CaZnO2 (P4/mmm)

CaZnO2 was modelled from CaCuO2 (P4/mmm) by replacing Cu by Zn.

We optimised the atoms and lattice with plane-wave r2SCAN in our DFT code, keeping the symmetry. We then ran RPA@r2SCAN (VASP) on the result. For comparison we relaxed it with PBEsol (our DFT code) and the machine-learned potential MACE-MPA-0.

Computing times, on virtual CPUs of a shared AMD EPYC server
Method | k-points | One run
r2SCAN (our DFT code) | 11×11×13 | 26 s on 1 CPU
r2SCAN (VASP) | 11×11×13 | not given
PBEsol (our DFT code) | 11×11×13 | 14 s on 1 CPU
r2SCAN+SOC (VASP) | 11×11×13 | not given
r2SCAN+rVV10 (our DFT code) | 11×11×13 | 34 s on 1 CPU
OFR2 (VASP) | 11×11×13 | not given
HSE06 (our DFT code) | 9×9×11 | 21 s on 4 CPUs
RPA@r2SCAN (VASP) | n/a | not given
MACE-MPA-0 | n/a | under 1 s on 1 CPU
One run is the wall time to compute the 4-atom cell from scratch, at fixed geometry with those k-points, plus any analysis of its bands, orbitals and charges, which differs between methods. The RPA's time for a cell covers about twenty starts of its program, on the primitive cell and several k-meshes, which count as one run.

A machine-learned potential finds that this structure, once disturbed, distorts and gains at least 100 meV per atom. The RPA's numerical error is about 5 meV per atom in a crystal with a clear gap and 15 in one without (40 in a magnetic metal), or at times three times that, so it doesn't resolve smaller differences. The density of states is a broadened average over interpolated bands, and can be 20% or more from the value at the Fermi level itself.

The crystal is tetragonal (P4/mmm). Its primitive cell in POSCAR format:
CaZnO2
1.0
3.9476 0 0
0 3.9476 0
0 0 3.1411
O Ca Zn
2 1 1
Direct
0 0.5 0.5
0.5 0 0.5
0 0 0
0.5 0.5 0.5

Property | Method and value
Formation energy (eV/atom) | r2SCAN gives −2.205, PBEsol gives −2.047, RPA@r2SCAN gives −2.217
Volume per atom (Å³) | r2SCAN gives 12.24, PBEsol gives 12.10, MACE-MPA-0 gives 12.53
Bulk modulus (GPa) | PBEsol gives 119, MACE-MPA-0 gives 115
Density of states at E_F (states/eV per atom) | r2SCAN gives 0.04, PBEsol gives 0.08
Shear modulus (GPa) | PBEsol gives 52, MACE-MPA-0 gives 55
Debye temperature from elasticity (K) | PBEsol gives 483, MACE-MPA-0 gives 496
Highest phonon at Γ (cm⁻¹) | r2SCAN gives 567, PBEsol gives 559, MACE-MPA-0 gives 541

It has no band gap in r2SCAN.

At 0 K, r2SCAN finds it unstable, with imaginary vibration at the zone centre (down to 276i cm⁻¹).